Relaxed structures: BaSrRhO3

Films of BaSrRhO3 with (100) faces were cut to different thicknesses. Each has the bulk's composition, and bare surfaces. Indices refer to the conventional cell of the ordered crystal (C2/m). The in-plane lattice was held at the bulk's, and all atoms relaxed.

BaSrRhO3 (C2/m), relaxed in PBEsol:
{"group": "C2/m", "cell": {"a": 13.571, "b": 3.83, "c": 7.523, "beta": 105.99}, "sites": [["Ba", "4i", 0.1446, 0, 0.0745], ["O", "4i", 0.0002, 0, 0.7292], ["O", "4i", 0.1583, 0.5, 0.8134], ["O", "4i", 0.1591, 0.5, 0.3438], ["Rh", "4i", 0, 0.5, 0.7324], ["Sr", "4i", 0.1503, 0, 0.5726]]}

BaSrRhO3 (C2/m), relaxed in r2SCAN+D3(BJ):
{"group": "C2/m", "cell": {"a": 13.67, "b": 3.853, "c": 7.531, "beta": 105.88}, "sites": [["Ba", "4i", 0.1446, 0, 0.0745], ["O", "4i", 0.0002, 0, 0.7284], ["O", "4i", 0.1582, 0.5, 0.8125], ["O", "4i", 0.1591, 0.5, 0.3445], ["Rh", "4i", 0, 0.5, 0.7313], ["Sr", "4i", 0.1505, 0, 0.5726]]}

The (100) surface of BaSrRhO3 (C2/m), 6.5 Å film, relaxed in r2SCAN:
12
Lattice="3.8609 0 0 0 7.5816 0 0 0 17.1528" pbc="T T F"
O 0 0.113 6.494
O 0 3.699 6.494
Ba 1.93 5.697 6.583
Sr 1.93 1.906 6.661
Rh 0 0.093 8.576
O 1.93 0.111 8.576
Rh 0 3.719 8.576
O 1.93 3.701 8.576
Sr 1.93 1.906 10.492
Ba 1.93 5.697 10.57
O 0 0.113 10.658
O 0 3.699 10.658

The (100) surface of BaSrRhO3 (C2/m), 6.5 Å film, relaxed in PBEsol:
12
Lattice="3.8296 0 0 0 7.5225 0 0 0 17.1528" pbc="T T F"
O 0 0.107 6.511
O 0 3.676 6.511
Ba 1.915 5.653 6.608
Sr 1.915 1.891 6.681
Rh 0 0.087 8.576
O 1.915 0.104 8.576
Rh 0 3.696 8.576
O 1.915 3.678 8.576
Sr 1.915 1.891 10.472
Ba 1.915 5.653 10.545
O 0 0.107 10.642
O 0 3.676 10.642

The (100) surface of BaSrRhO3 (C2/m), 6.5 Å film, relaxed in r2SCAN+D3(BJ):
12
Lattice="3.8533 0 0 0 7.5313 0 0 0 17.1528" pbc="T T F"
O 0 0.113 6.494
O 0 3.674 6.494
Ba 1.927 5.659 6.58
Sr 1.927 1.894 6.659
Rh 0 0.092 8.576
O 1.927 0.11 8.576
Rh 0 3.695 8.576
O 1.927 3.677 8.576
Sr 1.927 1.894 10.494
Ba 1.927 5.659 10.573
O 0 0.113 10.658
O 0 3.674 10.658

The (100) surface of BaSrRhO3 (C2/m), 13.0 Å film, relaxed in r2SCAN:
24
Lattice="3.8609 0 0 0 7.5816 0 0 0 23.6763" pbc="T T F"
O 0 0.115 6.463
O 0 3.697 6.453
Sr 1.93 1.906 6.616
Ba 1.93 5.694 6.559
Rh 0 0.12 8.532
O 1.93 0.144 8.521
Rh 0 3.69 8.527
O 1.93 3.668 8.519
Sr 1.93 1.889 10.518
Ba 1.93 5.716 10.455
O 0 0.122 10.641
O 0 3.684 10.62
O 1.93 1.805 13.035
O 1.93 5.826 13.056
Sr 0 0.039 13.159
Ba 0 3.794 13.221
Rh 1.93 1.808 15.144
Rh 1.93 5.819 15.149
O 0 1.784 15.155
O 0 5.841 15.158
Sr 0 0.022 17.06
Ba 0 3.816 17.118
O 1.93 1.813 17.214
O 1.93 5.813 17.224

The (100) surface of BaSrRhO3 (C2/m), 13.0 Å film, relaxed in PBEsol:
24
Lattice="3.8296 0 0 0 7.5225 0 0 0 23.6763" pbc="T T F"
O 0 0.11 6.515
O 0 3.673 6.506
Ba 1.915 5.65 6.623
Sr 1.915 1.892 6.67
Rh 0 0.118 8.568
O 1.915 0.141 8.556
O 1.915 3.642 8.554
Rh 0 3.663 8.563
Sr 1.915 1.875 10.534
Ba 1.915 5.671 10.47
O 0 3.66 10.639
O 0 0.118 10.657
O 1.915 1.794 13.02
O 1.915 5.775 13.038
Sr 0 0.037 13.143
Ba 0 3.765 13.206
O 0 1.772 15.121
Rh 1.915 1.794 15.108
O 0 5.793 15.122
Rh 1.915 5.772 15.113
Sr 0 0.02 17.007
Ba 0 3.785 17.054
O 1.915 1.802 17.161
O 1.915 5.762 17.17

The (100) surface of BaSrRhO3 (C2/m), 13.0 Å film, relaxed in r2SCAN+D3(BJ):
24
Lattice="3.8533 0 0 0 7.5313 0 0 0 23.6763" pbc="T T F"
O 0 0.115 6.47
O 0 3.671 6.46
Sr 1.927 1.893 6.621
Ba 1.927 5.656 6.566
Rh 0 0.121 8.541
O 1.927 0.144 8.529
O 1.927 3.641 8.526
Rh 0 3.662 8.535
Sr 1.927 1.876 10.524
Ba 1.927 5.676 10.459
O 0 0.122 10.646
O 0 3.658 10.624
O 1.927 1.793 13.031
O 1.927 5.788 13.052
Sr 0 0.039 13.153
Ba 0 3.77 13.218
O 0 1.771 15.147
Rh 1.927 1.794 15.135
Rh 1.927 5.784 15.142
O 0 5.805 15.15
Sr 0 0.022 17.056
Ba 0 3.791 17.11
O 1.927 1.8 17.206
O 1.927 5.776 17.216

The (100) surface of BaSrRhO3 (C2/m), 19.6 Å film, relaxed in r2SCAN:
36
Lattice="3.8609 0 0 0 7.5816 0 0 0 30.1999" pbc="T T F"
O 0 0.114 6.422
O 0 3.697 6.418
Ba 1.93 5.694 6.519
Sr 1.93 1.906 6.581
Rh 0 0.116 8.493
O 1.93 0.139 8.482
Rh 0 3.693 8.493
O 1.93 3.671 8.484
Ba 1.93 5.715 10.419
Sr 1.93 1.888 10.479
O 0 0.12 10.599
O 0 3.684 10.588
O 1.93 1.8 12.995
O 1.93 5.829 13.024
Sr 0 0.038 13.116
Ba 0 3.791 13.191
O 0 1.754 15.098
Rh 1.93 1.777 15.095
Rh 1.93 5.848 15.105
O 0 5.871 15.102
Ba 0 3.834 17.009
Sr 0 0.005 17.084
O 1.93 1.796 17.176
O 1.93 5.824 17.205
O 0 3.94 19.612
O 0 7.505 19.601
Sr 1.93 5.737 19.721
Ba 1.93 1.91 19.781
Rh 0 3.932 21.707
O 1.93 3.954 21.716
Rh 0 7.509 21.707
O 1.93 7.486 21.718
Sr 1.93 5.719 23.619
Ba 1.93 1.931 23.681
O 0 3.928 23.781
O 0 7.511 23.778

The (100) surface of BaSrRhO3 (C2/m), 19.6 Å film, relaxed in PBEsol:
36
Lattice="3.8296 0 0 0 7.5225 0 0 0 30.1999" pbc="T T F"
O 0 0.111 6.513
O 0 3.673 6.509
Ba 1.915 5.65 6.623
Sr 1.915 1.892 6.67
Rh 0 0.117 8.566
O 1.915 0.14 8.554
O 1.915 3.642 8.557
Rh 0 3.664 8.566
Sr 1.915 1.875 10.533
Ba 1.915 5.67 10.471
O 0 3.66 10.643
O 0 0.117 10.652
O 1.915 1.791 13.018
O 1.915 5.779 13.041
Sr 0 0.037 13.138
Ba 0 3.763 13.214
O 0 1.744 15.1
Rh 1.915 1.768 15.096
O 0 5.822 15.1
Rh 1.915 5.797 15.104
Ba 0 3.803 16.986
Sr 0 0.006 17.062
O 1.915 1.787 17.159
O 1.915 5.774 17.182
O 0 7.448 19.548
O 0 3.905 19.557
Ba 1.915 1.896 19.729
Sr 1.915 5.69 19.667
Rh 0 3.902 21.634
O 1.915 3.923 21.643
Rh 0 7.448 21.634
O 1.915 7.425 21.646
Sr 1.915 5.673 23.53
Ba 1.915 1.915 23.577
O 0 3.892 23.691
O 0 7.455 23.687

The (100) surface of BaSrRhO3 (C2/m), 19.6 Å film, relaxed in r2SCAN+D3(BJ):
36
Lattice="3.8533 0 0 0 7.5313 0 0 0 30.1999" pbc="T T F"
O 0 0.114 6.442
O 0 3.671 6.438
Ba 1.927 5.656 6.539
Sr 1.927 1.893 6.597
Rh 0 0.118 8.512
O 1.927 0.141 8.501
O 1.927 3.643 8.503
Rh 0 3.664 8.512
Ba 1.927 5.675 10.434
Sr 1.927 1.875 10.496
O 0 0.12 10.614
O 0 3.658 10.604
O 1.927 1.788 13
O 1.927 5.791 13.028
Sr 0 0.037 13.12
Ba 0 3.767 13.198
O 0 1.74 15.098
Rh 1.927 1.763 15.095
O 0 5.834 15.101
Rh 1.927 5.812 15.105
Ba 0 3.807 17.002
Sr 0 0.006 17.08
O 1.927 1.783 17.172
O 1.927 5.787 17.2
O 0 3.916 19.596
O 0 7.454 19.586
Sr 1.927 5.699 19.704
Ba 1.927 1.899 19.766
Rh 0 3.91 21.688
O 1.927 3.932 21.697
O 1.927 7.434 21.699
Rh 0 7.456 21.687
Sr 1.927 5.682 23.603
Ba 1.927 1.919 23.661
O 0 3.904 23.762
O 0 7.46 23.758
